Relaxed structures: CuZn7

In CuZn7, every Cu atom was replaced by Fe or Mo. Each began in the structure of CuZn7, and the atoms and the lattice relaxed within its symmetry.

CuZn7 (R-3m), relaxed in r2SCAN (VASP):
{"group": "R-3m", "cell": {"a": 5.414, "c": 12.998}, "sites": [["Cu", "3a", 0, 0, 0], ["Zn", "3b", 0, 0, 0.5], ["Zn", "9d", 0, 0.5, 0.5], ["Zn", "9e", 0, 0.5, 0]]}

FeZn7 (Fm-3m), spin-polarized, relaxed in r2SCAN (VASP) (doubtful):
{"group": "Fm-3m", "cell": {"a": 7.584}, "sites": [["Fe", "4a", 0, 0, 0], ["Zn", "4b", 0, 0, 0.5], ["Zn", "24d", 0, 0.25, 0.25]]}

MoZn7 (Fm-3m), relaxed in PBEsol (VASP):
{"group": "Fm-3m", "cell": {"a": 7.678}, "sites": [["Mo", "4a", 0, 0, 0], ["Zn", "4b", 0, 0, 0.5], ["Zn", "24d", 0, 0.25, 0.25]]}
